Relaxed structures: HfZr3O8

A uniaxial stress strained HfZr3O8 along [001]. Positive strain is tensile. The atoms and the rest of the lattice relaxed, so that the only stress is the imposed one.

HfZr3O8 (P-4m2), -0.8% uniaxial strain along [001], relaxed in PBE (GPAW):
{"group": "P-4m2", "cell": {"a": 3.612, "c": 10.428}, "sites": [["Hf", "1a", 0, 0, 0], ["O", "2g", 0, 0.5, 0.1512], ["O", "2g", 0, 0.5, 0.4017], ["O", "2g", 0, 0.5, 0.6519], ["O", "2g", 0, 0.5, 0.9016], ["Zr", "1d", 0, 0, 0.5], ["Zr", "2f", 0.5, 0.5, 0.2498]]}

HfZr3O8 (P-4m2), -1.6% uniaxial strain along [001], relaxed in PBE (GPAW):
{"group": "P-4m2", "cell": {"a": 3.615, "c": 10.344}, "sites": [["Hf", "1a", 0, 0, 0], ["O", "2g", 0, 0.5, 0.15], ["O", "2g", 0, 0.5, 0.4005], ["O", "2g", 0, 0.5, 0.6507], ["O", "2g", 0, 0.5, 0.9004], ["Zr", "1d", 0, 0, 0.5], ["Zr", "2f", 0.5, 0.5, 0.2499]]}

HfZr3O8 (P-4m2), -2.4% uniaxial strain along [001], relaxed in PBE (GPAW):
{"group": "P-4m2", "cell": {"a": 3.618, "c": 10.26}, "sites": [["Hf", "1a", 0, 0, 0], ["O", "2g", 0, 0.5, 0.1489], ["O", "2g", 0, 0.5, 0.3994], ["O", "2g", 0, 0.5, 0.6495], ["O", "2g", 0, 0.5, 0.8993], ["Zr", "1d", 0, 0, 0.5], ["Zr", "2f", 0.5, 0.5, 0.2499]]}

HfZr3O8 (P-4m2), -2.4% uniaxial strain along [001], other dimensions held, relaxed in PBE (GPAW):
{"group": "P-4m2", "cell": {"a": 3.61, "c": 10.26}, "sites": [["Hf", "1a", 0, 0, 0], ["O", "2g", 0, 0.5, 0.1485], ["O", "2g", 0, 0.5, 0.399], ["O", "2g", 0, 0.5, 0.6491], ["O", "2g", 0, 0.5, 0.8989], ["Zr", "1d", 0, 0, 0.5], ["Zr", "2f", 0.5, 0.5, 0.2499]]}
